Orthorhombic GaB2N3 from first principles

The starting structure is that of BN (F-43m), with 1/3 of the B replaced by Ga in one ordered arrangement.

The geometry is from PBEsol (VASP, 520 eV cutoff) under symmetry constraints. Single-point runs followed with G0W0@PBEsol (VASP). Values from the machine-learned potential PET-OMAD-S follow a separate relaxation.

Computing times, on virtual CPUs of a shared AMD EPYC server
Method | k-points | One run
PBEsol (VASP) | 9×9×9 | not given
rSCAN (VASP) | 9×9×9 | not given
HSE06@PBE (GPAW) | 5×5×5 | 3.6 min on 2 CPUs
G0W0@PBEsol (VASP) | 4×4×4 | not given
PET-OMAD-S | n/a | under 1 s on 1 CPU
One run is the wall time to compute the 6-atom cell from scratch, at fixed geometry with those k-points, plus any analysis of its bands, orbitals and charges, which differs between methods.

The G0W0@PBEsol gap is rough, as its k-mesh is coarse. The hardness isn't simulated, but is estimated as 0.151 times the shear modulus, by Teter's empirical rule. In tests on known covalent crystals, that was typically within 20% of the measured hardness, and at times 50% off. It leaves out the hardening of real samples by alloying, dopants and other defects.

The crystal is orthorhombic (Imm2). Its primitive cell in POSCAR format:
GaB2N3
1.0
0 -2.7238 0
0 0 3.963
-4.1161 1.3619 1.9815
B N Ga
2 3 1
Direct
0.1713 0.834 0.3426
0.8287 0.1765 0.6574
0.6904 0.5909 0.3808
0 0.1744 0
0.3096 0.9717 0.6192
0.5 0.5024 0

Ga has 4 N at 1.88 to 1.92 Å; B has 4 N at 1.56 to 1.63 Å.

At 0 K, PBEsol finds no imaginary vibration at the zone centre.

Band gap (eV): PBEsol gives 2.78, G0W0@PBEsol gives 4.17
Formation energy (eV/atom): PBEsol gives −0.923, PET-OMAD-S gives −0.914
Volume per atom (Å³): PBEsol gives 7.41, PET-OMAD-S gives 7.40
Mean static permittivity: PBEsol gives 9.2
Bulk modulus (GPa): PBEsol gives 300, PET-OMAD-S gives 291
Vickers hardness estimate (GPa): PBEsol gives 34.5, PET-OMAD-S gives 33.8

In PBEsol the gap is indirect; the valence edge is mainly N p.